Relaxed structures: Ti3Cr2N5

Films of Ti3Cr2N5 with (001) faces were cut to different thicknesses. Each has the bulk's composition, and bare surfaces. Indices refer to the conventional cell of the ordered crystal (Immm). On the cubic axes of the simpler crystal in which Ti and Cr aren't told apart, (001) is of the type {110}. The in-plane lattice was held at the bulk's, and all atoms relaxed.

Ti3Cr2N5 (Immm), spin-polarized, relaxed in PBEsol (Quantum ESPRESSO):
{"group": "Immm", "cell": {"a": 2.953, "b": 4.156, "c": 14.61}, "sites": [["Cr", "4i", 0, 0, 0.3967], ["N", "2d", 0, 0.5, 0], ["N", "4j", 0, 0.5, 0.1986], ["N", "4j", 0, 0.5, 0.4003], ["Ti", "2a", 0, 0, 0], ["Ti", "4i", 0, 0, 0.1976]]}

The (001) surface of Ti3Cr2N5 (Immm), 7.3 Å film, spin-polarized, relaxed in r2SCAN (VASP):
10
Lattice="4.2117 0 0 0 2.9826 0 0 0 18.8047" pbc="T T F"
N 0 1.491 6.454
Ti 2.106 1.491 6.59
Cr 0 0 7.831
N 2.106 0 7.891
N 0 1.491 9.402
Ti 2.106 1.491 9.402
N 2.106 0 10.913
Cr 0 0 10.974
Ti 2.106 1.491 12.214
N 0 1.491 12.351

The (001) surface of Ti3Cr2N5 (Immm), 7.3 Å film, spin-polarized, relaxed in PBEsol (Quantum ESPRESSO):
10
Lattice="4.1566 0 0 0 2.9525 0 0 0 18.8047" pbc="T T F"
N 0 1.476 6.476
Ti 2.078 1.476 6.644
Cr 0 0 7.818
N 2.078 0 7.925
N 0 1.476 9.402
Ti 2.078 1.476 9.402
N 2.078 0 10.88
Cr 0 0 10.987
Ti 2.078 1.476 12.161
N 0 1.476 12.329

The (001) surface of Ti3Cr2N5 (Immm), 14.6 Å film, spin-polarized, relaxed in r2SCAN (VASP):
20
Lattice="4.2117 0 0 0 2.9826 0 0 0 26.1118" pbc="T T F"
N 0 1.491 6.397
Ti 2.106 1.491 6.532
Cr 0 0 7.749
N 2.106 0 7.839
N 0 1.491 9.377
Ti 2.106 1.491 9.351
Cr 0 0 10.833
N 2.106 0 10.833
N 0 1.491 12.304
Ti 2.106 1.491 12.29
Ti 0 0 13.822
N 2.106 0 13.808
N 0 1.491 15.278
Cr 2.106 1.491 15.279
N 2.106 0 16.735
Ti 0 0 16.761
N 0 1.491 18.272
Cr 2.106 1.491 18.363
Ti 0 0 19.579
N 2.106 0 19.715

The (001) surface of Ti3Cr2N5 (Immm), 14.6 Å film, spin-polarized, relaxed in PBEsol (Quantum ESPRESSO):
20
Lattice="4.1566 0 0 0 2.9525 0 0 0 26.1118" pbc="T T F"
N 0 1.476 6.477
Ti 2.078 1.476 6.637
Cr 0 0 7.795
N 2.078 0 7.931
N 0 1.476 9.433
Ti 2.078 1.476 9.411
Cr 0 0 10.896
N 2.078 0 10.864
N 0 1.476 12.307
Ti 2.078 1.476 12.304
Ti 0 0 13.808
N 2.078 0 13.805
N 0 1.476 15.248
Cr 2.078 1.476 15.215
Ti 0 0 16.701
N 2.078 0 16.678
N 0 1.476 18.181
Cr 2.078 1.476 18.317
Ti 0 0 19.474
N 2.078 0 19.635

The (001) surface of Ti3Cr2N5 (Immm), 21.9 Å film, spin-polarized, relaxed in r2SCAN (VASP):
30
Lattice="4.2117 0 0 0 2.9826 0 0 0 33.419" pbc="T T F"
N 0 1.491 6.341
Ti 2.106 1.491 6.478
Cr 0 0 7.695
N 2.106 0 7.783
N 0 1.491 9.322
Ti 2.106 1.491 9.295
Cr 0 0 10.777
N 2.106 0 10.778
N 0 1.491 12.249
Ti 2.106 1.491 12.231
Ti 0 0 13.773
N 2.106 0 13.751
N 0 1.491 15.228
Cr 2.106 1.491 15.205
Ti 0 0 16.709
N 2.106 0 16.709
N 0 1.491 18.191
Cr 2.106 1.491 18.214
Ti 0 0 19.646
N 2.106 0 19.668
N 0 1.491 21.17
Ti 2.106 1.491 21.188
Cr 0 0 22.642
N 2.106 0 22.641
N 0 1.491 24.097
Ti 2.106 1.491 24.124
N 2.106 0 25.636
Cr 0 0 25.724
Ti 2.106 1.491 26.941
N 0 1.491 27.078

The (001) surface of Ti3Cr2N5 (Immm), 21.9 Å film, spin-polarized, relaxed in PBEsol (Quantum ESPRESSO):
30
Lattice="4.1566 0 0 0 2.9525 0 0 0 33.419" pbc="T T F"
N 0 1.476 6.479
Ti 2.078 1.476 6.645
Cr 0 0 7.791
N 2.078 0 7.934
N 0 1.476 9.438
Ti 2.078 1.476 9.418
Cr 0 0 10.893
N 2.078 0 10.87
N 0 1.476 12.311
Ti 2.078 1.476 12.301
Ti 0 0 13.82
N 2.078 0 13.812
Cr 2.078 1.476 15.204
N 0 1.476 15.255
Ti 0 0 16.709
N 2.078 0 16.709
N 0 1.476 18.164
Cr 2.078 1.476 18.215
Ti 0 0 19.599
N 2.078 0 19.607
N 0 1.476 21.108
Ti 2.078 1.476 21.118
Cr 0 0 22.526
N 2.078 0 22.549
N 0 1.476 23.981
Ti 2.078 1.476 24.001
N 2.078 0 25.484
Cr 0 0 25.628
Ti 2.078 1.476 26.774
N 0 1.476 26.94
